Monoclinic CuAgSi4P6 from first principles

CuAgSi4P6 was modelled from CuSi2P3 (Imm2) by replacing 50% of the Cu by Ag in an ordered pattern.

How was it computed?
Our DFT code relaxed the cell in r2SCAN, with our DFT code's soft PAW datasets, plane waves to 500 eV, Gaussian smearing of 0.02 eV. A copy was also relaxed with the machine-learned potential SevenNet-l3i5 and SOGGA (VASP).

Computing times, on virtual CPUs of a shared AMD EPYC server
Method | k-points | One run
r2SCAN (our DFT code) | 5×5×4 | 93 s on 1 CPU
SOGGA (VASP) | 5×5×4 | not given
r2SCAN+D4 (our DFT code) | 5×5×4 | 45 s on 1 CPU
HSE06 (Quantum ESPRESSO) | 3×3×2 | not given
r2SCANh (our DFT code) | 3×3×3 | 2.7 min on 1 CPU
SevenNet-l3i5 | n/a | under 1 s on 1 CPU
One run is the wall time to compute the 12-atom cell from scratch, at fixed geometry with those k-points, plus any analysis of its bands, orbitals and charges, which differs between methods. Semilocal runs correct the energies, forces and stresses of r2SCANh (our DFT code) for a coarse k-mesh, and a single run's time leaves them out.

The formation energy's elemental references include orthorhombic P. SOGGA is a GGA for solids, which keeps the gradient expansion to second order.

What does the calculation predict?
Property | r2SCAN | SevenNet-l3i5 | SOGGA
Formation energy (eV/atom) | −0.204 | −0.172 | −0.155
Volume per atom (Å³) | 18.61 | 18.58 | 18.20
Bulk modulus (GPa) | 99 | 79 | 103
Shear modulus (GPa) | 53 | 32 | 47
Debye temperature from elasticity (K) | 488 | 378 | 457

It has no band gap in r2SCAN.

What is known of its stability?
At 0 K, PBEsol in our DFT code finds no imaginary vibration at the zone centre. Its r2SCAN energy of mixing from CuSi2P3 and AgSi2P3 in the Imm2 structure is +10 meV/atom.

Where are the atoms?
data_CuAgSi4P6
_symmetry_space_group_name_H-M 'Cm'
_symmetry_Int_Tables_number 8
_cell_length_a 6.546
_cell_length_b 11.176
_cell_length_c 6.547
_cell_angle_alpha 90
_cell_angle_beta 111.15
_cell_angle_gamma 90
loop_
_atom_site_label
_atom_site_fract_x
_atom_site_fract_y
_atom_site_fract_z
Si1 0.4958 0.3344 0.5047
Si2 0.4939 0.1626 0.0046
P1 0.3956 0 0.1319
P2 0.8714 0 0.6038
P3 0.3654 0.3217 0.1311
P4 0.3747 0.1667 0.6272
Ag1 0.9961 0 0.0032
Cu1 0.4984 0 0.5049

Cu has 4 P at 2.29 Å; Si has 4 P at 2.19 to 2.31 Å; Ag has 4 P at 2.43 to 2.44 Å.